Relaxed structures: NbWMo2

Biaxial strain was applied to NbWMo2 in the (001) plane. Positive strain is tensile. Indices refer to the conventional cell of the ordered crystal (Pm). The atoms and the rest of the lattice relaxed, so that the only stress is the imposed one.

NbWMo2 (Pm), -2% biaxial strain in the (001) plane, relaxed in PBEsol (VASP):
{"group": "Pm", "cell": {"a": 5.367, "b": 4.391, "c": 5.602, "beta": 109.18}, "sites": [["Mo", "1a", 0.0004, 0, 0.4987], ["Mo", "1a", 0.0013, 0, 0.0016], ["Mo", "1b", 0.2488, 0.5, 0.7476], ["Mo", "1b", 0.7511, 0.5, 0.253], ["Nb", "1a", 0.4988, 0, 0.0004], ["Nb", "1b", 0.7517, 0.5, 0.751], ["W", "1a", 0.4982, 0, 0.4977], ["W", "1b", 0.2496, 0.5, 0.2501]]}

NbWMo2 (Pm), -1% biaxial strain in the (001) plane, relaxed in PBEsol (VASP):
{"group": "Pm", "cell": {"a": 5.422, "b": 4.436, "c": 5.546, "beta": 109.31}, "sites": [["Mo", "1a", 0.0004, 0, 0.4987], ["Mo", "1a", 0.0014, 0, 0.0015], ["Mo", "1b", 0.2489, 0.5, 0.7476], ["Mo", "1b", 0.7512, 0.5, 0.253], ["Nb", "1a", 0.4988, 0, 0.0003], ["Nb", "1b", 0.7516, 0.5, 0.7511], ["W", "1a", 0.4981, 0, 0.4977], ["W", "1b", 0.2498, 0.5, 0.25]]}

NbWMo2 (Pm), +1% biaxial strain in the (001) plane, relaxed in PBEsol (VASP):
{"group": "Pm", "cell": {"a": 5.446, "b": 4.525, "c": 5.531, "beta": 109.56}, "sites": [["Mo", "1a", 0.0012, 0, 0.0015], ["Mo", "1a", 0.4988, 0, 0.0004], ["Mo", "1b", 0.2532, 0.5, 0.7513], ["Mo", "1b", 0.7476, 0.5, 0.2489], ["Nb", "1a", 0.0003, 0, 0.4988], ["Nb", "1b", 0.7513, 0.5, 0.7512], ["W", "1a", 0.4978, 0, 0.4978], ["W", "1b", 0.2497, 0.5, 0.2502]]}

NbWMo2 (Pm), +2% biaxial strain in the (001) plane, relaxed in PBEsol (VASP):
{"group": "Pm", "cell": {"a": 5.405, "b": 4.57, "c": 5.586, "beta": 109.73}, "sites": [["Mo", "1a", 0.0012, 0, 0.0015], ["Mo", "1a", 0.4989, 0, 0.0003], ["Mo", "1b", 0.2533, 0.5, 0.7513], ["Mo", "1b", 0.7476, 0.5, 0.2489], ["Nb", "1a", 0.0003, 0, 0.4989], ["Nb", "1b", 0.7515, 0.5, 0.751], ["W", "1a", 0.4979, 0, 0.4976], ["W", "1b", 0.2495, 0.5, 0.2504]]}

NbWMo2 (Pm), +2% biaxial strain in the (001) plane, other dimensions held, relaxed in PBEsol (VASP):
{"group": "Pm", "cell": {"a": 5.504, "b": 4.57, "c": 5.586, "beta": 109.77}, "sites": [["Mo", "1a", 0.0016, 0, 0.0018], ["Mo", "1a", 0.4988, 0, 0.0003], ["Mo", "1b", 0.2534, 0.5, 0.7514], ["Mo", "1b", 0.7474, 0.5, 0.2488], ["Nb", "1a", 0.0003, 0, 0.4988], ["Nb", "1b", 0.7513, 0.5, 0.751], ["W", "1a", 0.4975, 0, 0.4974], ["W", "1b", 0.2498, 0.5, 0.2505]]}
